Relaxed structures: BaSrTi2O6

One point defect at a time was put into BaSrTi2O6: O vacancy (site 2 of 4); O vacancy (site 3 of 4); Ti vacancy (5-fold site). The perfect cell has 30 atoms. Its lattice was held, and the atoms relaxed.

A neutral O vacancy (site 2 of 4) in BaSrTi2O6 (P4mm), 30-atom cell, spin-polarized, relaxed in PBE (Quantum ESPRESSO):
{"group": "Cmm2", "cell": {"a": 5.603, "b": 16.808, "c": 8.191}, "sites": [["Ba", "2b", 0, 0.5, 0.7879], ["Ba", "4e", 0, 0.1706, 0.7885], ["O", "2a", 0, 0, 0.7852], ["O", "4c", 0.25, 0.25, 0.0381], ["O", "4c", 0.25, 0.25, 0.5302], ["O", "4e", 0, 0.3294, 0.2837], ["O", "4e", 0, 0.3379, 0.7759], ["O", "8f", 0.2451, 0.0814, 0.5148], ["O", "8f", 0.2459, 0.0816, 0.0545], ["Sr", "2b", 0, 0.5, 0.2885], ["Sr", "4e", 0, 0.1702, 0.2909], ["Ti", "2a", 0, 0, 0.026], ["Ti", "2a", 0, 0, 0.5454], ["Ti", "4e", 0, 0.3332, 0.053], ["Ti", "4e", 0, 0.3334, 0.5348]]}

A neutral O vacancy (site 3 of 4) in BaSrTi2O6 (P4mm), 30-atom cell, spin-polarized, relaxed in PBE (Quantum ESPRESSO):
29
Lattice="-3.9618 -3.9618 0 0 0 -8.1911 7.9236 -3.9618 0" pbc="T T T"
O 3.962 -5.943 -7.909
O -1.983 -3.957 -7.833
Ti 0 -3.962 -7.761
O 1.983 -3.967 -7.833
O 5.943 -3.962 -7.822
O 0.003 -1.956 -7.809
O 3.959 -2.006 -7.809
Ti 3.959 -7.895 -7.721
Ti 3.965 -3.99 -7.721
Sr 1.936 -5.931 -5.869
O 0 -3.962 -5.874
Sr -1.936 -1.992 -5.869
Sr 1.981 -1.981 -5.88
O 3.964 -7.799 -5.847
O 3.96 -4.086 -5.847
O 0.138 -1.985 -3.952
O 3.824 -1.977 -3.952
O 2.01 -4.143 -3.889
O 5.943 -3.962 -3.909
O -2.01 -3.78 -3.889
Ti 0 -3.962 -3.786
Ti 3.941 -3.82 -3.775
Ti 0.021 -0.142 -3.775
O 3.958 -7.882 -1.897
O 3.966 -4.004 -1.897
O 0 -3.962 -1.837
Ba 1.966 -5.939 -1.669
Ba -1.966 -1.985 -1.669
Ba 1.981 -1.981 -1.656

A neutral Ti vacancy (5-fold site) in BaSrTi2O6 (P4mm), 30-atom cell, spin-polarized, relaxed in PBE (Quantum ESPRESSO):
{"group": "Cmm2", "cell": {"a": 5.603, "b": 16.808, "c": 8.191}, "sites": [["Ba", "2b", 0, 0.5, 0.8027], ["Ba", "4e", 0, 0.1602, 0.7977], ["O", "2a", 0, 0, 0.288], ["O", "2a", 0, 0, 0.7504], ["O", "4c", 0.25, 0.25, 0.0252], ["O", "4c", 0.25, 0.25, 0.5341], ["O", "4e", 0, 0.3189, 0.2874], ["O", "4e", 0, 0.3346, 0.768], ["O", "8f", 0.2134, 0.413, 0.0481], ["O", "8f", 0.2488, 0.4154, 0.514], ["Sr", "2b", 0, 0.5, 0.276], ["Sr", "4e", 0, 0.1586, 0.2936], ["Ti", "2a", 0, 0, 0.5298], ["Ti", "4e", 0, 0.3261, 0.0643], ["Ti", "4e", 0, 0.3314, 0.5428]]}
